Relaxed structures: Al4PAs3

Films of Al4PAs3 with (11-20) faces were cut to different thicknesses. Each has the bulk's composition, and bare surfaces. The in-plane lattice was held at the bulk's, and all atoms relaxed.

Al4PAs3 (P3m1), relaxed in HSE06:
{"group": "P3m1", "cell": {"a": 3.973, "c": 13.053}, "sites": [["Al", "1a", 0, 0, 0.2486], ["Al", "1a", 0, 0, 0.7558], ["Al", "1c", "2/3", "1/3", 0.502], ["Al", "1c", "2/3", "1/3", 0.995], ["As", "1a", 0, 0, 0.4375], ["As", "1c", "2/3", "1/3", 0.184], ["As", "1c", "2/3", "1/3", 0.6908], ["P", "1a", 0, 0, 0.9382]]}

Al4PAs3 (P3m1), relaxed in r2SCAN+rVV10:
{"group": "P3m1", "cell": {"a": 3.961, "c": 13.032}, "sites": [["Al", "1a", 0, 0, 0.2488], ["Al", "1a", 0, 0, 0.7556], ["Al", "1c", "2/3", "1/3", 0.502], ["Al", "1c", "2/3", "1/3", 0.9953], ["As", "1a", 0, 0, 0.4374], ["As", "1c", "2/3", "1/3", 0.1841], ["As", "1c", "2/3", "1/3", 0.6905], ["P", "1a", 0, 0, 0.9382]]}

The (11-20) surface of Al4PAs3 (P3m1), 4.0 Å film, relaxed in HSE06:
16
Lattice="13.053 0 0 0 6.8821 0 0 0 14.9839" pbc="T T F"
As 7.46 3.449 6.264
As 4.18 5.694 6.263
As 10.737 5.698 6.264
P 0.942 3.517 6.449
Al 9.674 3.743 7.174
Al 3.11 3.763 7.205
Al 6.395 5.404 7.173
Al 12.952 5.437 7.174
Al 3.11 0.322 7.779
Al 9.674 0.302 7.81
Al 6.395 1.963 7.811
Al 12.952 1.996 7.81
P 0.942 0.076 8.535
As 7.46 0.008 8.72
As 4.18 2.253 8.721
As 10.737 2.257 8.719

The (11-20) surface of Al4PAs3 (P3m1), 4.0 Å film, relaxed in PBEsol:
16
Lattice="13.0354 0 0 0 6.8723 0 0 0 14.9839" pbc="T T F"
As 7.452 3.449 6.246
As 4.177 5.682 6.245
As 10.723 5.686 6.246
P 0.942 3.514 6.427
Al 9.659 3.739 7.187
Al 3.105 3.759 7.217
Al 6.385 5.395 7.188
Al 12.932 5.429 7.185
Al 3.105 0.322 7.767
Al 9.659 0.303 7.796
Al 6.385 1.959 7.796
Al 12.932 1.993 7.799
P 0.942 0.077 8.557
As 7.452 0.013 8.738
As 4.177 2.246 8.738
As 10.723 2.25 8.738

The (11-20) surface of Al4PAs3 (P3m1), 4.0 Å film, relaxed in r2SCAN:
16
Lattice="13.0568 0 0 0 6.8771 0 0 0 14.9839" pbc="T T F"
As 7.462 3.447 6.274
As 4.182 5.691 6.273
As 10.74 5.694 6.275
P 0.942 3.513 6.453
Al 9.677 3.739 7.169
Al 3.111 3.759 7.2
Al 6.397 5.402 7.169
Al 12.955 5.433 7.171
Al 3.111 0.321 7.784
Al 9.677 0.301 7.815
Al 6.397 1.963 7.815
Al 12.955 1.994 7.813
P 0.942 0.074 8.531
As 7.462 0.009 8.71
As 4.182 2.252 8.711
As 10.74 2.255 8.709

The (11-20) surface of Al4PAs3 (P3m1), 4.0 Å film, relaxed in r2SCAN+rVV10:
16
Lattice="13.0318 0 0 0 6.8613 0 0 0 14.9839" pbc="T T F"
As 7.447 3.433 6.268
As 4.174 5.684 6.267
As 10.719 5.687 6.269
P 0.939 3.499 6.444
Al 9.659 3.732 7.166
Al 3.106 3.752 7.196
Al 6.386 5.388 7.166
Al 12.931 5.419 7.169
Al 3.106 0.321 7.787
Al 9.659 0.301 7.818
Al 6.386 1.957 7.818
Al 12.931 1.988 7.815
P 0.939 0.068 8.54
As 7.447 0.003 8.716
As 4.174 2.253 8.717
As 10.719 2.256 8.715

The (11-20) surface of Al4PAs3 (P3m1), 6.0 Å film, relaxed in HSE06:
24
Lattice="13.053 0 0 0 6.8821 0 0 0 16.9678" pbc="T T F"
As 7.372 3.286 6.269
As 4.064 5.881 6.272
As 10.678 5.892 6.274
P 0.855 3.347 6.414
Al 3.064 3.791 6.883
Al 9.65 3.802 6.861
Al 6.343 5.37 6.864
Al 12.94 5.382 6.918
P 0.896 0 8.484
As 4.15 2.27 8.484
As 10.722 2.289 8.484
Al 0.197 2.355 8.484
Al 6.675 2.383 8.484
Al 3.333 6.776 8.484
Al 9.958 6.785 8.484
As 7.433 6.874 8.484
Al 12.94 5.382 10.05
Al 3.064 3.791 10.084
Al 9.65 3.802 10.106
Al 6.343 5.37 10.104
P 0.855 3.347 10.554
As 7.372 3.286 10.699
As 4.064 5.881 10.695
As 10.678 5.892 10.694

The (11-20) surface of Al4PAs3 (P3m1), 6.0 Å film, relaxed in PBEsol:
24
Lattice="13.0354 0 0 0 6.8723 0 0 0 16.9678" pbc="T T F"
As 7.359 3.274 6.257
As 4.055 5.881 6.261
As 10.661 5.893 6.261
P 0.85 3.333 6.399
Al 3.056 3.795 6.903
Al 9.631 3.807 6.88
Al 6.328 5.353 6.884
Al 12.916 5.365 6.935
P 0.9 0.007 8.484
As 7.432 0.001 8.484
As 4.153 2.256 8.484
As 10.716 2.278 8.484
Al 0.209 2.364 8.484
Al 6.676 2.398 8.484
Al 3.334 6.747 8.484
Al 9.955 6.758 8.484
Al 12.916 5.365 10.033
Al 3.056 3.795 10.065
Al 9.631 3.807 10.087
Al 6.328 5.353 10.084
P 0.85 3.333 10.568
As 7.359 3.274 10.711
As 4.055 5.881 10.707
As 10.661 5.893 10.707

The (11-20) surface of Al4PAs3 (P3m1), 6.0 Å film, relaxed in r2SCAN:
24
Lattice="13.0568 0 0 0 6.8771 0 0 0 16.9678" pbc="T T F"
As 7.375 3.289 6.275
As 4.068 5.872 6.278
As 10.681 5.881 6.28
P 0.856 3.347 6.416
Al 3.068 3.783 6.877
Al 9.655 3.792 6.855
Al 6.348 5.374 6.858
Al 12.945 5.383 6.912
P 0.896 0.002 8.484
As 4.151 2.269 8.484
As 10.723 2.286 8.484
Al 0.19 2.351 8.484
Al 6.67 2.379 8.484
Al 3.332 6.775 8.484
Al 9.954 6.783 8.484
As 7.434 6.872 8.484
Al 3.068 3.783 10.091
Al 9.655 3.792 10.112
Al 6.348 5.374 10.11
Al 12.945 5.383 10.055
P 0.856 3.347 10.552
As 7.375 3.289 10.693
As 4.068 5.872 10.69
As 10.681 5.881 10.688

The (11-20) surface of Al4PAs3 (P3m1), 6.0 Å film, relaxed in r2SCAN+rVV10:
24
Lattice="13.0318 0 0 0 6.8613 0 0 0 16.9678" pbc="T T F"
As 7.359 3.274 6.273
As 4.059 5.865 6.277
As 10.658 5.875 6.279
P 0.852 3.334 6.414
Al 3.063 3.774 6.875
Al 9.637 3.783 6.853
Al 6.337 5.361 6.855
Al 12.92 5.371 6.91
P 0.895 0 8.484
Al 0.191 2.345 8.484
As 4.144 2.265 8.484
As 10.704 2.282 8.484
Al 6.659 2.373 8.484
Al 3.328 6.759 8.484
Al 9.936 6.768 8.484
As 7.42 6.854 8.484
Al 3.063 3.774 10.093
Al 9.637 3.783 10.115
Al 6.337 5.361 10.113
Al 12.92 5.371 10.058
P 0.852 3.334 10.554
As 7.359 3.274 10.694
As 4.059 5.865 10.691
As 10.658 5.875 10.689

The (11-20) surface of Al4PAs3 (P3m1), 7.9 Å film, relaxed in HSE06:
32
Lattice="13.053 0 0 0 6.8821 0 0 0 18.9517" pbc="T T F"
As 4.056 5.845 6.24
As 10.665 5.852 6.248
As 7.366 3.322 6.252
P 0.838 3.386 6.453
Al 3.027 3.823 7
Al 9.612 3.822 6.97
Al 6.299 5.349 6.959
Al 12.883 5.373 7.046
Al 0.156 2.316 8.428
Al 6.617 2.332 8.368
Al 3.295 6.828 8.358
Al 9.901 6.834 8.359
P 0.887 0.007 8.506
As 4.124 2.276 8.512
As 10.709 2.286 8.51
As 7.41 6.875 8.492
P 0.887 3.448 10.446
As 4.124 5.718 10.44
As 10.709 5.727 10.442
As 7.41 3.434 10.46
Al 0.156 5.757 10.523
Al 3.295 3.387 10.593
Al 9.901 3.393 10.593
Al 6.617 5.773 10.584
Al 12.883 1.932 11.906
Al 3.027 0.382 11.952
Al 9.612 0.381 11.981
Al 6.299 1.908 11.993
P 0.838 6.827 12.498
As 4.056 2.404 12.712
As 10.665 2.411 12.703
As 7.366 6.763 12.7

The (11-20) surface of Al4PAs3 (P3m1), 7.9 Å film, relaxed in PBEsol:
32
Lattice="13.0354 0 0 0 6.8723 0 0 0 18.9517" pbc="T T F"
As 7.354 3.312 6.244
As 4.049 5.842 6.229
As 10.646 5.849 6.237
P 0.833 3.376 6.445
Al 3.014 3.834 7.033
Al 9.587 3.832 7.003
Al 6.279 5.327 6.99
Al 12.85 5.353 7.076
Al 0.166 2.32 8.433
Al 6.616 2.338 8.37
Al 3.297 6.808 8.357
Al 9.895 6.816 8.359
P 0.892 0.012 8.507
As 4.125 2.266 8.518
As 10.702 2.277 8.514
As 7.407 6.871 8.494
P 0.892 3.449 10.445
As 4.125 5.702 10.434
As 10.702 5.713 10.437
As 7.407 3.435 10.457
Al 0.166 5.756 10.519
Al 3.297 3.372 10.595
Al 9.895 3.379 10.593
Al 6.616 5.774 10.582
Al 3.014 0.398 11.919
Al 9.587 0.396 11.948
Al 12.85 1.917 11.876
Al 6.279 1.89 11.961
P 0.833 6.812 12.507
As 4.049 2.405 12.723
As 10.646 2.413 12.714
As 7.354 6.748 12.708

The (11-20) surface of Al4PAs3 (P3m1), 7.9 Å film, relaxed in r2SCAN:
32
Lattice="13.0568 0 0 0 6.8771 0 0 0 18.9517" pbc="T T F"
As 4.061 5.839 6.249
As 7.37 3.321 6.261
As 10.669 5.845 6.258
P 0.841 3.385 6.456
Al 6.308 5.354 6.946
Al 3.034 3.813 6.987
Al 9.619 3.811 6.958
Al 12.892 5.376 7.032
Al 0.149 2.313 8.428
Al 6.614 2.328 8.371
Al 3.293 6.826 8.362
Al 9.898 6.831 8.362
P 0.885 0.007 8.503
As 4.124 2.276 8.507
As 10.708 2.285 8.505
As 7.411 6.87 8.488
P 0.885 3.445 10.449
As 4.124 5.714 10.444
As 10.708 5.723 10.446
As 7.411 3.431 10.463
Al 0.149 5.752 10.524
Al 3.293 3.387 10.59
Al 9.898 3.393 10.59
Al 6.614 5.767 10.581
Al 12.892 1.937 11.92
Al 3.034 0.374 11.965
Al 9.619 0.372 11.994
Al 6.308 1.915 12.005
P 0.841 6.823 12.496
As 4.061 2.4 12.703
As 10.669 2.406 12.694
As 7.37 6.76 12.691

The (11-20) surface of Al4PAs3 (P3m1), 7.9 Å film, relaxed in r2SCAN+rVV10:
32
Lattice="13.0318 0 0 0 6.8613 0 0 0 18.9517" pbc="T T F"
As 4.051 5.832 6.248
As 7.353 3.307 6.259
As 10.646 5.838 6.256
P 0.837 3.371 6.452
Al 6.296 5.341 6.946
Al 3.028 3.804 6.986
Al 9.6 3.803 6.957
Al 12.866 5.362 7.032
Al 0.149 2.307 8.428
Al 6.603 2.322 8.371
Al 3.289 6.81 8.363
Al 9.88 6.817 8.363
P 0.884 0.005 8.506
As 4.118 2.272 8.51
As 10.689 2.282 8.508
As 7.397 6.852 8.492
P 0.884 3.436 10.446
As 4.118 5.703 10.442
As 10.689 5.712 10.444
As 7.397 3.422 10.46
Al 0.149 5.738 10.524
Al 3.289 3.38 10.589
Al 9.88 3.386 10.589
Al 6.603 5.753 10.581
Al 12.866 1.932 11.92
Al 3.028 0.374 11.966
Al 9.6 0.372 11.995
Al 6.296 1.91 12.005
P 0.837 6.801 12.5
As 4.051 2.401 12.704
As 10.646 2.408 12.695
As 7.353 6.738 12.693

The (11-20) surface of Al4PAs3 (P3m1), 9.9 Å film, relaxed in HSE06:
40
Lattice="13.053 0 0 0 6.8821 0 0 0 20.9356" pbc="T T F"
As 7.346 3.316 6.257
As 4.032 5.859 6.257
As 10.652 5.868 6.267
P 0.815 3.381 6.476
Al 9.596 3.827 6.939
Al 6.282 5.349 6.933
Al 3.008 3.825 6.973
Al 12.865 5.371 7.051
As 7.402 0.004 8.447
Al 6.604 2.336 8.385
Al 3.275 6.826 8.391
Al 9.889 6.832 8.391
P 0.873 0.017 8.506
Al 0.137 2.321 8.465
As 4.118 2.264 8.454
As 10.698 2.277 8.455
P 0.872 3.427 10.468
Al 3.271 3.412 10.468
As 7.39 3.419 10.468
Al 9.869 3.425 10.468
Al 0.141 5.733 10.468
As 4.09 5.742 10.468
Al 6.572 5.744 10.468
As 10.701 5.747 10.468
P 0.873 0.017 12.43
As 7.402 0.004 12.489
Al 0.137 2.321 12.47
As 4.118 2.264 12.481
As 10.698 2.277 12.481
Al 3.275 6.826 12.544
Al 9.889 6.832 12.544
Al 6.604 2.336 12.55
Al 12.865 5.371 13.884
Al 3.008 3.825 13.962
Al 9.596 3.827 13.996
Al 6.282 5.349 14.002
P 0.815 3.381 14.459
As 7.346 3.316 14.679
As 4.032 5.859 14.679
As 10.652 5.868 14.668

The (11-20) surface of Al4PAs3 (P3m1), 9.9 Å film, relaxed in PBEsol:
40
Lattice="13.0354 0 0 0 6.8723 0 0 0 20.9356" pbc="T T F"
As 7.332 3.303 6.251
As 4.023 5.859 6.251
As 10.631 5.868 6.261
P 0.807 3.37 6.469
Al 2.994 3.837 7.006
Al 9.569 3.838 6.972
Al 6.26 5.325 6.966
Al 12.83 5.35 7.083
As 7.398 0.009 8.448
Al 6.601 2.341 8.389
Al 3.275 6.807 8.394
Al 9.881 6.814 8.395
P 0.876 0.023 8.507
Al 0.144 2.324 8.47
As 4.118 2.254 8.455
As 10.69 2.268 8.454
P 0.877 3.427 10.468
Al 3.274 3.401 10.468
As 7.387 3.419 10.468
Al 9.864 3.414 10.468
Al 0.151 5.729 10.468
As 4.09 5.729 10.468
Al 6.57 5.741 10.468
As 10.696 5.735 10.468
P 0.876 0.023 12.428
As 7.398 0.009 12.488
Al 0.144 2.324 12.466
As 4.118 2.254 12.48
Al 6.601 2.341 12.546
As 10.69 2.268 12.481
Al 3.275 6.807 12.542
Al 9.881 6.814 12.54
Al 2.994 3.837 13.93
Al 12.83 5.35 13.852
Al 9.569 3.838 13.964
Al 6.26 5.325 13.97
P 0.807 3.37 14.466
As 7.332 3.303 14.685
As 4.023 5.859 14.685
As 10.631 5.868 14.675

The (11-20) surface of Al4PAs3 (P3m1), 9.9 Å film, relaxed in r2SCAN:
40
Lattice="13.0568 0 0 0 6.8771 0 0 0 20.9356" pbc="T T F"
As 7.351 3.316 6.264
As 4.037 5.852 6.265
As 10.657 5.86 6.275
P 0.819 3.38 6.477
Al 9.603 3.817 6.93
Al 6.29 5.353 6.923
Al 3.015 3.816 6.963
Al 12.874 5.373 7.039
As 7.403 0.004 8.447
Al 6.602 2.333 8.388
Al 3.275 6.823 8.394
Al 9.887 6.829 8.393
P 0.872 0.017 8.505
Al 0.131 2.318 8.464
As 4.119 2.263 8.455
As 10.699 2.275 8.455
P 0.87 3.424 10.468
Al 3.269 3.411 10.468
As 7.391 3.416 10.468
Al 9.867 3.422 10.468
Al 0.132 5.729 10.468
As 4.091 5.738 10.468
Al 6.571 5.739 10.468
As 10.699 5.744 10.468
P 0.872 0.017 12.431
As 7.403 0.004 12.489
Al 0.131 2.318 12.471
As 4.119 2.263 12.481
Al 6.602 2.333 12.548
As 10.699 2.275 12.48
Al 3.275 6.823 12.542
Al 9.887 6.829 12.542
Al 12.874 5.373 13.897
Al 3.015 3.816 13.972
Al 9.603 3.817 14.005
Al 6.29 5.353 14.012
P 0.819 3.38 14.459
As 7.351 3.316 14.671
As 4.037 5.852 14.671
As 10.657 5.86 14.66

The (11-20) surface of Al4PAs3 (P3m1), 9.9 Å film, relaxed in r2SCAN+rVV10:
40
Lattice="13.0318 0 0 0 6.8613 0 0 0 20.9356" pbc="T T F"
As 7.334 3.302 6.265
As 4.028 5.845 6.266
As 10.633 5.853 6.276
P 0.815 3.365 6.475
Al 9.584 3.808 6.931
Al 6.278 5.34 6.925
Al 3.009 3.807 6.964
Al 12.848 5.36 7.039
Al 6.59 2.327 8.391
Al 3.271 6.808 8.397
Al 9.869 6.813 8.397
P 0.871 0.016 8.508
As 7.39 0.003 8.451
Al 0.132 2.312 8.467
As 4.113 2.259 8.459
As 10.679 2.271 8.459
P 0.868 3.415 10.468
Al 3.264 3.404 10.468
As 7.377 3.407 10.468
Al 9.848 3.415 10.468
Al 0.132 5.715 10.468
As 4.085 5.726 10.468
Al 6.559 5.725 10.468
As 10.68 5.732 10.468
P 0.871 0.016 12.428
As 7.39 0.003 12.485
Al 0.132 2.312 12.469
As 4.113 2.259 12.477
Al 6.59 2.327 12.544
As 10.679 2.271 12.477
Al 3.271 6.808 12.538
Al 9.869 6.813 12.539
Al 12.848 5.36 13.896
Al 3.009 3.807 13.971
Al 9.584 3.808 14.004
Al 6.278 5.34 14.011
P 0.815 3.365 14.46
As 7.334 3.302 14.67
As 4.028 5.845 14.67
As 10.633 5.853 14.66
